Orthorhombic V5InC2 from first principles

This crystal was built from V5AlC2 (Immm) by replacing Al by In.

Our DFT code relaxed the cell in r2SCAN, with our DFT code's soft PAW datasets, plane waves to 500 eV, Gaussian smearing of 0.1 eV. A copy was also relaxed with the hybrid HSE06 (our DFT code), PBEsol (our DFT code) and the machine-learned potential PET-OMat-S.

Computing times, on virtual CPUs of a shared AMD EPYC server
Method | k-points | One run
r2SCAN (our DFT code) | 12×12×12 | 1.9 min on 1 CPU
r2SCAN (VASP) | 12×12×12 | not given
PBEsol (our DFT code) | 12×12×12 | 80 s on 1 CPU
r2SCAN+rVV10 (our DFT code) | 12×12×12 | 64 s on 1 CPU
HSEsol (our DFT code) | 10×10×10 | 52 s on 12 CPUs
HSE06 (our DFT code) | 10×10×10 | 41 s on 12 CPUs
PET-OMat-S | n/a | under 1 s on 1 CPU
One run is the wall time to compute the 8-atom cell from scratch, at fixed geometry with those k-points, plus any analysis of its bands, orbitals and charges, which differs between methods.

The formation energy's elemental references include diamond-cubic C. HSE06 tends to make a metal's bands too wide and its moments too large, so a GGA is often nearer to measurement. The density of states is a broadened average over interpolated bands, and can be 20% or more from the value at the Fermi level itself.

The crystal is orthorhombic (Immm). Its primitive cell in POSCAR format:
V5InC2
1.0
-3.1027 0 0
0 5.5589 0
1.5514 -2.7795 -5.5754
C In V
2 1 5
Direct
0.802 0.802 0.6039
0.198 0.198 0.3961
0 0.5 0
0 0 0
0.6574 0.9213 0.3149
0.3426 0.0787 0.6851
0.6574 0.3936 0.3149
0.3426 0.6064 0.6851

Property | r2SCAN | HSE06 | PBEsol | PET-OMat-S
Formation energy (eV/atom) | −0.364 | −0.402 | −0.324 | −0.275
Volume per atom (Å³) | 12.02 | 11.81 | 11.78 | 12.31
Bulk modulus (GPa) | n/a | n/a | 217 | 175
Density of states at E_F (states/eV per atom) | 0.54 | 0.33 | 0.63 | n/a
Shear modulus (GPa) | n/a | n/a | 105 | 75
Debye temperature from elasticity (K) | n/a | n/a | 568 | 484
Highest phonon at Γ (cm⁻¹) | n/a | n/a | 646 | 631

It has no band gap in r2SCAN, and the states at the Fermi level are mainly V d. It has none in HSEsol or HSE06 either.

At 0 K, PBEsol finds no imaginary vibration at the zone centre.